Computed properties of Ta3Nb5Pb (Imm2)

This crystal was modelled from Nb8In (I4/mmm) by replacing In by Pb, then replacing 37.5% of the Nb by Ta in an ordered pattern.

Method
Structure relaxed by r2SCAN in our DFT code. Relaxed separately: the hybrid HSE06 (our DFT code), PBEsol (our DFT code) and the machine-learned potential SevenNet-0.

Computing times, on virtual CPUs of a shared AMD EPYC server
Method | k-points | One run
r2SCAN (our DFT code) | 9×9×9 | 2.8 min on 2 CPUs
r2SCAN (VASP) | 9×9×9 | not given
PBEsol (our DFT code) | 9×9×9 | 2.1 min on 1 CPU
OFR2 (VASP) | 9×9×9 | not given
r2SCAN+rVV10 (our DFT code) | 9×9×9 | 2.3 min on 1 CPU
HSE06 (our DFT code) | 9×9×9 | 2.9 min on 16 CPUs
SevenNet-0 | n/a | under 1 s on 1 CPU
One run is the wall time to compute the 9-atom cell from scratch, at fixed geometry with those k-points, plus any analysis of its bands, orbitals and charges, which differs between methods.

HSE06 tends to make a metal's bands too wide and its moments too large, so a GGA is often nearer to measurement. The density of states is a broadened average over interpolated bands, and can be 20% or more from the value at the Fermi level itself.

Structure
The crystal is orthorhombic (Imm2). Its primitive cell in JSON:
{"lattice_angstrom": [[0.0, 0.0, -3.4309], [5.1243, -4.7985, -1.7155], [-5.1243, -4.7985, 1.7155]], "species": ["Ta", "Ta", "Ta", "Nb", "Nb", "Nb", "Nb", "Nb", "Pb"], "fractional": [[0.676, 0.0026, 0.3545], [0.676, 0.6455, 0.9974], [0.6502, 0.3498, 0.6502], [0.3289, 0.0091, 0.6668], [0.3289, 0.3332, 0.9909], [0.3367, 0.6633, 0.3367], [0.9965, 0.6746, 0.6675], [0.9965, 0.3325, 0.3254], [0.0104, 0.9896, 0.0104]]}

Properties
Method | Formation energy (eV/atom) | Volume per atom (Å³) | Bulk modulus (GPa) | Density of states within 0.4 eV of E_F (states/eV per atom)
r2SCAN | 0.057 | 18.75 | n/a | 0.87
HSE06 | 0.021 | 18.65 | n/a | 0.65
PBEsol | 0.077 | 18.28 | n/a | 0.94
SevenNet-0 | 0.076 | 18.79 | 155 | n/a

It has no band gap in r2SCAN, and the states at the Fermi level are mainly Nb d and Ta d. It has none in HSE06 either.

Stability
At 0 K, SevenNet-0 finds no imaginary vibration in a supercell of 36 atoms. In r2SCAN it is unstable against its elements.